Relaxed structures: GaAlSe3

One point defect at a time was put into GaAlSe3: Ga-on-Al antisite; Ga vacancy. The perfect cell has 30 atoms. Its lattice was held, and the atoms relaxed.

GaAlSe3 (R3c), relaxed in r2SCAN (VASP):
{"group": "R3c", "cell": {"a": 6.449, "c": 17.477}, "sites": [["Al", "6a", 0, 0, 0.3491], ["Ga", "6a", 0, 0, 0.1459], ["Se", "18b", 0.0332, 0.3598, 0.4183]]}

A neutral Ga-on-Al antisite in GaAlSe3 (R3c), 30-atom cell, relaxed in r2SCAN (VASP):
30
Lattice="-3.2247 -5.5853 0 6.4494 0 0 0 0 17.4773" pbc="T T T"
Al 3.225 -1.862 0.275
Se -0.953 -5.439 1.472
Se 1.962 -3.691 1.472
Se -1.009 -2.04 1.472
Ga 0 0 2.571
Al 0 -3.724 3.162
Se 1.261 -5.539 4.378
Se -2.203 -3.908 4.378
Se 0.942 -1.724 4.378
Ga 3.225 -1.862 5.402
Ga 0 0 6.183
Se 2.26 -3.534 7.313
Se 5.155 -1.862 7.313
Se 2.259 -0.19 7.313
Ga 0 -3.724 8.394
Al 3.225 -1.862 9.034
Se 0.952 -5.437 10.23
Se -1.96 -3.691 10.23
Se 1.008 -2.043 10.23
Ga 0 0 11.306
Al 0 -3.724 11.935
Se -1.266 -5.548 13.139
Se 2.213 -3.908 13.139
Se -0.947 -1.715 13.139
Ga 3.225 -1.862 14.21
Al 0 0 14.844
Se 4.171 -3.576 16.045
Se 1.267 -1.824 16.045
Se 4.236 -0.185 16.045
Ga 0 -3.724 17.113

A neutral Ga-on-Al antisite in GaAlSe3 (R3c), 30-atom cell, relaxed in PBEsol (GPAW):
30
Lattice="-3.2197 -5.5767 0 6.4394 0 0 0 0 17.3945" pbc="T T T"
Al 3.22 -1.859 0.276
Se -0.947 -5.423 1.461
Se 1.95 -3.685 1.461
Se -1.004 -2.045 1.461
Ga 0 0 2.567
Al 0 -3.718 3.152
Se 1.269 -5.53 4.354
Se -2.204 -3.91 4.354
Se 0.935 -1.713 4.354
Ga 3.22 -1.859 5.397
Ga 0 0 6.145
Se 2.262 -3.52 7.273
Se 5.137 -1.858 7.273
Se 2.26 -0.199 7.273
Ga 0 -3.718 8.365
Al 3.22 -1.859 8.994
Se 0.945 -5.422 10.177
Se -1.948 -3.685 10.177
Se 1.003 -2.047 10.177
Ga 0 0 11.263
Al 0 -3.718 11.879
Se -1.273 -5.538 13.073
Se 2.213 -3.91 13.073
Se -0.94 -1.706 13.073
Ga 3.22 -1.859 14.153
Al 0 0 14.775
Se 4.159 -3.563 15.965
Se 1.274 -1.82 15.965
Se 4.226 -0.193 15.965
Ga 0 -3.718 17.043

A neutral Ga vacancy in GaAlSe3 (R3c), 30-atom cell, relaxed in r2SCAN (VASP):
29
Lattice="-3.2247 -5.5853 0 6.4494 0 0 0 0 17.4773" pbc="T T T"
Al 3.225 -1.862 0.377
Se -1.006 -5.439 1.521
Se 1.989 -3.737 1.521
Se -0.983 -1.995 1.521
Al 0 -3.724 3.151
Se 4.208 -3.849 4.359
Se 1.012 -1.72 4.359
Se 4.454 -0.017 4.359
Ga 3.225 -1.862 5.445
Al 0 0 5.93
Se 2.288 -3.611 7.307
Se 5.208 -1.798 7.307
Se 2.178 -0.176 7.307
Ga 0 -3.724 8.315
Al 3.225 -1.862 8.996
Se 0.947 -5.439 10.211
Se -1.959 -3.686 10.211
Se 1.012 -2.046 10.211
Ga 0 0 11.289
Al 0 -3.724 11.923
Se -1.26 -5.549 13.135
Se 2.211 -3.902 13.135
Se -0.951 -1.719 13.135
Ga 3.225 -1.862 14.266
Al 0 0 14.849
Se 4.17 -3.585 16.07
Se 1.259 -1.819 16.07
Se 4.245 -0.181 16.07
Ga 0 -3.724 17.245

A neutral Ga vacancy in GaAlSe3 (R3c), 30-atom cell, relaxed in PBEsol (GPAW):
29
Lattice="-3.2197 -5.5767 0 6.4394 0 0 0 0 17.3945" pbc="T T T"
Al 3.22 -1.859 0.406
Se -1.045 -5.436 1.535
Se 2.011 -3.764 1.535
Se -0.966 -1.954 1.535
Al 0 -3.718 3.131
Se 4.173 -3.852 4.282
Se 1.017 -1.688 4.282
Se 4.469 -0.037 4.282
Ga 3.22 -1.859 5.422
Al 0 0 5.89
Se 2.289 -3.601 7.249
Se 5.194 -1.794 7.249
Se 2.177 -0.182 7.249
Ga 0 -3.718 8.291
Al 3.22 -1.859 8.942
Se 0.94 -5.423 10.153
Se -1.946 -3.679 10.153
Se 1.007 -2.052 10.153
Ga 0 0 11.252
Al 0 -3.718 11.871
Se -1.267 -5.54 13.078
Se 2.212 -3.903 13.078
Se -0.945 -1.709 13.078
Ga 3.22 -1.859 14.224
Al 0 0 14.796
Se 4.161 -3.572 16.015
Se 1.265 -1.817 16.015
Se 4.233 -0.187 16.015
Ga 0 -3.718 17.206
